Relaxed structures: CoNiCu2

In CoNiCu2, one Ni atom in 9 was replaced by Al, Fe or Au. All runs used one cell of 36 atoms, in which the atoms and the lattice relaxed.

CoNiCu2 (P-6m2), spin-polarized, relaxed in PBEsol:
{"group": "P-6m2", "cell": {"a": 2.462, "c": 8.264}, "sites": [["Co", "1f", "2/3", "1/3", 0.5], ["Cu", "2h", "1/3", "2/3", 0.2484], ["Ni", "1e", "2/3", "1/3", 0]]}

Al substituting for Ni in CoNiCu2 (P-6m2), 1 in 9, spin-polarized, relaxed in PBEsol:
{"group": "P-6m2", "cell": {"a": 7.404, "c": 8.277}, "sites": [["Al", "1a", 0, 0, 0], ["Co", "1b", 0, 0, 0.5], ["Co", "1d", "1/3", "2/3", 0.5], ["Co", "1f", "2/3", "1/3", 0.5], ["Co", "6m", 0.0008, 0.3346, 0.5], ["Cu", "6n", 0.2222, 0.4444, 0.2482], ["Cu", "6n", 0.2247, 0.1124, 0.251], ["Cu", "6n", 0.5557, 0.1114, 0.2486], ["Ni", "1c", "1/3", "2/3", 0], ["Ni", "1e", "2/3", "1/3", 0], ["Ni", "6l", 0.0002, 0.335, 0]]}

Al substituting for Ni in CoNiCu2 (P-6m2), 1 in 9, spin-polarized, relaxed in r2SCAN (doubtful):
{"group": "P-6m2", "cell": {"a": 7.449, "c": 8.357}, "sites": [["Al", "1a", 0, 0, 0], ["Co", "1b", 0, 0, 0.5], ["Co", "1d", "1/3", "2/3", 0.5], ["Co", "1f", "2/3", "1/3", 0.5], ["Co", "6m", 0.0005, 0.3339, 0.5], ["Cu", "6n", 0.2223, 0.4445, 0.2464], ["Cu", "6n", 0.2249, 0.1124, 0.2488], ["Cu", "6n", 0.5557, 0.1113, 0.247], ["Ni", "1c", "1/3", "2/3", 0], ["Ni", "1e", "2/3", "1/3", 0], ["Ni", "6l", 0.0003, 0.3353, 0]]}

Fe substituting for Ni in CoNiCu2 (P-6m2), 1 in 9, spin-polarized, relaxed in PBEsol:
{"group": "P-6m2", "cell": {"a": 7.388, "c": 8.284}, "sites": [["Co", "1b", 0, 0, 0.5], ["Co", "1d", "1/3", "2/3", 0.5], ["Co", "1f", "2/3", "1/3", 0.5], ["Co", "6m", 0.0003, 0.3343, 0.5], ["Cu", "6n", 0.2222, 0.4445, 0.2484], ["Cu", "6n", 0.2232, 0.1116, 0.2503], ["Cu", "6n", 0.5556, 0.1112, 0.2482], ["Fe", "1a", 0, 0, 0], ["Ni", "1c", "1/3", "2/3", 0], ["Ni", "1e", "2/3", "1/3", 0], ["Ni", "6l", 0.3324, 0.0002, 0]]}

Fe substituting for Ni in CoNiCu2 (P-6m2), 1 in 9, spin-polarized, relaxed in r2SCAN:
{"group": "P-6m2", "cell": {"a": 7.437, "c": 8.366}, "sites": [["Co", "1b", 0, 0, 0.5], ["Co", "1d", "1/3", "2/3", 0.5], ["Co", "1f", "2/3", "1/3", 0.5], ["Co", "6m", 0.0003, 0.334, 0.5], ["Cu", "6n", 0.2222, 0.4444, 0.2466], ["Cu", "6n", 0.2239, 0.112, 0.2492], ["Cu", "6n", 0.5556, 0.1112, 0.2466], ["Fe", "1a", 0, 0, 0], ["Ni", "1c", "1/3", "2/3", 0], ["Ni", "1e", "2/3", "1/3", 0], ["Ni", "6l", 0.333, 0.0002, 0]]}

Au substituting for Ni in CoNiCu2 (P-6m2), 1 in 9, spin-polarized, relaxed in PBEsol:
{"group": "P-6m2", "cell": {"a": 7.432, "c": 8.315}, "sites": [["Au", "1a", 0, 0, 0], ["Co", "1b", 0, 0, 0.5], ["Co", "1d", "1/3", "2/3", 0.5], ["Co", "1f", "2/3", "1/3", 0.5], ["Co", "6m", 0.0017, 0.3356, 0.5], ["Cu", "6n", 0.2224, 0.4448, 0.2483], ["Cu", "6n", 0.2271, 0.1136, 0.2554], ["Cu", "6n", 0.5558, 0.1116, 0.2496], ["Ni", "1c", "1/3", "2/3", 0], ["Ni", "1e", "2/3", "1/3", 0], ["Ni", "6l", 0.3409, 0.0001, 0]]}

Au substituting for Ni in CoNiCu2 (P-6m2), 1 in 9, spin-polarized, relaxed in r2SCAN:
{"group": "P-6m2", "cell": {"a": 7.481, "c": 8.394}, "sites": [["Au", "1a", 0, 0, 0], ["Co", "1b", 0, 0, 0.5], ["Co", "1d", "1/3", "2/3", 0.5], ["Co", "1f", "2/3", "1/3", 0.5], ["Co", "6m", 0.0013, 0.335, 0.5], ["Cu", "6n", 0.2224, 0.4449, 0.2466], ["Cu", "6n", 0.2275, 0.1137, 0.2537], ["Cu", "6n", 0.5558, 0.1116, 0.2479], ["Ni", "1c", "1/3", "2/3", 0], ["Ni", "1e", "2/3", "1/3", 0], ["Ni", "6l", 0.3413, 0.0001, 0]]}
